Relaxed structures: Cd2ZnSTe2

In Cd2ZnSTe2, every Cd atom was replaced by Mg, Hg or Pb. Each began in the structure of Cd2ZnSTe2, and the atoms and the lattice relaxed within its symmetry.

Cd2ZnSTe2 (P3m1), relaxed in PBE (VASP):
{"group": "P3m1", "cell": {"a": 4.405, "c": 10.959}, "sites": [["Cd", "1a", 0, 0, 0.9702], ["Cd", "1b", "1/3", "2/3", 0.3362], ["S", "1a", 0, 0, 0.7375], ["Te", "1b", "1/3", "2/3", 0.0785], ["Te", "1c", "2/3", "1/3", 0.4425], ["Zn", "1c", "2/3", "1/3", 0.6851]]}

Cd2ZnSTe2 (P3m1), relaxed in r2SCAN+D3(BJ) (GPAW):
{"group": "P3m1", "cell": {"a": 4.319, "c": 10.781}, "sites": [["Cd", "1a", 0, 0, 0.9699], ["Cd", "1b", "1/3", "2/3", 0.3359], ["S", "1a", 0, 0, 0.7366], ["Te", "1b", "1/3", "2/3", 0.0791], ["Te", "1c", "2/3", "1/3", 0.4437], ["Zn", "1c", "2/3", "1/3", 0.6849]]}

Cd2ZnSTe2 (P3m1), relaxed in RPBE (SIESTA):
{"group": "P3m1", "cell": {"a": 4.478, "c": 11.141}, "sites": [["Cd", "1a", 0, 0, 0.9706], ["Cd", "1b", "1/3", "2/3", 0.3356], ["S", "1a", 0, 0, 0.7384], ["Te", "1b", "1/3", "2/3", 0.0777], ["Te", "1c", "2/3", "1/3", 0.4414], ["Zn", "1c", "2/3", "1/3", 0.6863]]}

Hg2ZnSTe2 (P3m1), unstable to distortion according to a learned potential, relaxed in r2SCAN+D3(BJ) (GPAW):
{"group": "P3m1", "cell": {"a": 4.335, "c": 10.855}, "sites": [["Hg", "1a", 0, 0, 0.9689], ["Hg", "1b", "1/3", "2/3", 0.335], ["S", "1a", 0, 0, 0.7349], ["Te", "1b", "1/3", "2/3", 0.0803], ["Te", "1c", "2/3", "1/3", 0.4452], ["Zn", "1c", "2/3", "1/3", 0.6857]]}

Pb2ZnSTe2 (P3m1), unstable to distortion according to a learned potential, relaxed in RPBE (SIESTA):
{"group": "P3m1", "cell": {"a": 4.267, "c": 14.728}, "sites": [["Pb", "1a", 0, 0, 0.9602], ["Pb", "1b", "1/3", "2/3", 0.3518], ["S", "1a", 0, 0, 0.7044], ["Te", "1b", "1/3", "2/3", 0.0824], ["Te", "1c", "2/3", "1/3", 0.4724], ["Zn", "1c", "2/3", "1/3", 0.6789]]}

Hg2ZnSTe2 (P3m1), held on the lattice of Cd2ZnSTe2, relaxed in PBE (VASP):
{"group": "P3m1", "cell": {"a": 4.405, "c": 10.959}, "sites": [["Hg", "1a", 0, 0, 0.9698], ["Hg", "1b", "1/3", "2/3", 0.3354], ["S", "1a", 0, 0, 0.7358], ["Te", "1b", "1/3", "2/3", 0.0796], ["Te", "1c", "2/3", "1/3", 0.4436], ["Zn", "1c", "2/3", "1/3", 0.6857]]}
